Relaxed structures: InAlN2

Films of InAlN2 with (010) faces were cut to different thicknesses. Each has the bulk's composition, and bare surfaces. Indices refer to the conventional cell of the ordered crystal (Pna21). The in-plane lattice was held at the bulk's, and all atoms relaxed.

InAlN2 (Pna21), relaxed in HSE06 (VASP):
{"group": "Pna2_1", "cell": {"a": 5.708, "b": 6.632, "c": 5.347}, "sites": [["Al", "4a", 0.0761, 0.1256, 0.0044], ["In", "4a", 0.0912, 0.6235, 0.0016], ["N", "4a", 0.0598, 0.1038, 0.3568], ["N", "4a", 0.1038, 0.6464, 0.4072]]}

The (010) surface of InAlN2 (Pna21), 6.6 Å film, relaxed in HSE06 (VASP):
16
Lattice="5.3468 0 0 0 5.7078 0 0 0 18.263" pbc="T T F"
N 3.207 2.27 6.503
N 0.817 0.321 6.8
In 5.247 2.17 6.765
Al 2.562 0.644 6.927
In 2.668 3.406 8.208
N 3.473 5.367 8.174
Al 0.011 5.239 8.268
N 0.514 3.414 8.423
N 0.514 0.56 9.84
Al 0.011 2.385 9.995
In 2.668 0.552 10.056
N 3.473 2.513 10.089
Al 2.562 3.498 11.336
N 0.817 3.175 11.463
In 5.247 5.024 11.498
N 3.207 5.124 11.76

The (010) surface of InAlN2 (Pna21), 6.6 Å film, relaxed in r2SCAN (VASP):
16
Lattice="5.3615 0 0 0 5.7147 0 0 0 18.263" pbc="T T F"
N 3.211 2.271 6.488
In 5.266 2.181 6.748
N 0.822 0.318 6.8
Al 2.572 0.64 6.916
In 2.674 3.406 8.205
N 3.488 5.374 8.165
Al 0.009 5.246 8.266
N 0.51 3.422 8.43
N 0.51 0.565 9.833
Al 0.009 2.389 9.997
In 2.674 0.549 10.058
N 3.488 2.517 10.098
Al 2.572 3.497 11.347
N 0.822 3.176 11.463
In 5.266 5.038 11.515
N 3.211 5.128 11.775

The (010) surface of InAlN2 (Pna21), 10.0 Å film, relaxed in HSE06 (VASP):
24
Lattice="5.3468 0 0 0 5.7078 0 0 0 21.5812" pbc="T T F"
N 3.202 2.288 6.517
N 0.808 0.34 6.785
In 5.241 2.19 6.761
Al 2.554 0.656 6.908
In 2.665 3.403 8.248
N 3.467 5.37 8.154
Al 0.008 5.258 8.259
N 0.509 3.438 8.425
N 0.505 0.583 9.812
In 2.68 0.533 9.999
Al 5.335 2.417 9.963
N 3.449 2.526 10.095
N 0.776 3.181 11.486
Al 2.661 3.291 11.618
In 0.006 5.175 11.582
N 3.179 5.124 11.77
N 3.182 2.269 13.156
Al 2.681 0.449 13.323
In 5.339 2.304 13.333
N 0.793 0.338 13.427
Al 5.227 5.052 14.674
In 2.568 3.518 14.82
N 3.482 5.368 14.796
N 0.528 3.42 15.064

The (010) surface of InAlN2 (Pna21), 13.3 Å film, relaxed in HSE06 (VASP):
32
Lattice="5.3468 0 0 0 5.7078 0 0 0 24.8995" pbc="T T F"
N 3.199 2.279 6.513
N 0.806 0.331 6.791
In 5.239 2.181 6.76
Al 2.553 0.647 6.91
In 2.662 3.395 8.245
N 3.464 5.361 8.158
Al 0.005 5.251 8.267
N 0.507 3.43 8.424
N 0.5 0.575 9.821
In 2.674 0.524 10
Al 5.33 2.41 9.957
N 3.445 2.518 10.09
N 0.775 3.187 11.475
Al 2.659 3.283 11.613
In 0.001 5.179 11.612
N 3.178 5.109 11.77
N 3.178 2.255 13.129
Al 2.659 0.429 13.286
In 0.001 2.325 13.287
N 0.775 0.333 13.425
N 3.445 5.372 14.81
In 2.674 3.378 14.9
Al 5.33 5.264 14.942
N 0.5 3.429 15.079
N 0.507 0.577 16.476
Al 0.005 2.398 16.632
In 2.662 0.541 16.655
N 3.464 2.508 16.741
Al 2.553 3.501 17.99
N 0.806 3.185 18.108
In 5.239 5.035 18.139
N 3.199 5.133 18.387

The (010) surface of InAlN2 (Pna21), 13.3 Å film, relaxed in r2SCAN (VASP):
32
Lattice="5.3615 0 0 0 5.7147 0 0 0 24.8995" pbc="T T F"
N 3.203 2.282 6.494
In 5.258 2.192 6.74
N 0.813 0.328 6.787
Al 2.563 0.644 6.895
N 3.479 5.37 8.146
In 2.669 3.397 8.239
Al 0.003 5.259 8.261
N 0.504 3.439 8.426
N 0.495 0.579 9.811
In 2.68 0.523 9.996
Al 5.343 2.412 9.953
N 3.46 2.523 10.093
N 0.782 3.187 11.467
Al 2.665 3.285 11.612
In 0 5.186 11.611
N 3.182 5.109 11.776
N 3.182 2.252 13.124
Al 2.665 0.428 13.288
In 0 2.328 13.288
N 0.782 0.33 13.433
N 3.46 5.381 14.807
In 2.68 3.38 14.904
Al 5.343 5.27 14.946
N 0.495 3.436 15.089
N 0.504 0.582 16.473
Al 0.003 2.402 16.639
In 2.669 0.54 16.66
N 3.479 2.513 16.754
Al 2.563 3.501 18.005
N 0.813 3.186 18.112
In 5.258 5.05 18.159
N 3.203 5.139 18.405

The (010) surface of InAlN2 (Pna21), 16.6 Å film, relaxed in HSE06 (VASP):
40
Lattice="5.3468 0 0 0 5.7078 0 0 0 28.2177" pbc="T T F"
N 3.197 2.288 6.513
N 0.805 0.339 6.788
In 5.238 2.19 6.76
Al 2.551 0.656 6.908
In 2.661 3.404 8.246
N 3.463 5.37 8.157
Al 0.004 5.26 8.265
N 0.505 3.439 8.424
N 0.499 0.584 9.818
In 2.673 0.533 9.997
Al 5.328 2.419 9.958
N 3.443 2.527 10.092
N 0.773 3.195 11.477
Al 2.658 3.29 11.618
In 0 5.187 11.607
N 3.177 5.117 11.767
N 3.175 2.263 13.136
Al 2.656 0.436 13.279
In 5.345 2.334 13.288
N 0.772 0.341 13.419
N 3.445 5.367 14.798
In 2.671 3.374 14.93
Al 5.329 5.272 14.938
N 0.501 3.444 15.081
N 0.504 0.591 16.451
In 2.673 0.52 16.61
Al 5.331 2.418 16.599
N 3.446 2.513 16.741
N 0.77 3.181 18.126
In 0 5.175 18.221
Al 2.655 3.289 18.26
N 3.172 5.123 18.4
N 3.179 2.268 19.793
Al 2.677 0.448 19.953
In 5.335 2.304 19.972
N 0.789 0.338 20.061
Al 5.225 5.052 21.309
N 3.478 5.369 21.429
In 2.564 3.518 21.458
N 0.524 3.419 21.705

The (010) surface of InAlN2 (Pna21), 16.6 Å film, relaxed in r2SCAN (VASP):
40
Lattice="5.3615 0 0 0 5.7147 0 0 0 28.2177" pbc="T T F"
N 3.202 2.29 6.5
In 5.257 2.2 6.744
N 0.811 0.335 6.785
Al 2.561 0.651 6.895
N 3.478 5.377 8.145
In 2.668 3.404 8.244
Al 0.002 5.267 8.26
N 0.503 3.448 8.429
N 0.494 0.588 9.809
In 2.678 0.531 9.994
Al 5.342 2.42 9.955
N 3.459 2.53 10.097
N 0.781 3.195 11.469
Al 2.664 3.292 11.617
In 5.36 5.193 11.607
N 3.181 5.117 11.772
N 3.179 2.261 13.13
Al 2.662 0.436 13.279
In 5.358 2.337 13.287
N 0.78 0.339 13.425
N 3.461 5.376 14.793
In 2.677 3.378 14.93
Al 5.343 5.279 14.939
N 0.498 3.454 15.087
N 0.5 0.598 16.446
In 2.679 0.521 16.611
Al 5.345 2.423 16.6
N 3.462 2.52 16.748
N 0.778 3.184 18.121
In 5.359 5.184 18.224
Al 2.661 3.295 18.263
N 3.175 5.127 18.409
N 3.184 2.267 19.789
Al 2.683 0.448 19.958
In 5.349 2.31 19.973
N 0.797 0.338 20.072
Al 5.242 5.063 21.323
N 3.491 5.379 21.433
In 2.576 3.515 21.473
N 0.521 3.425 21.718
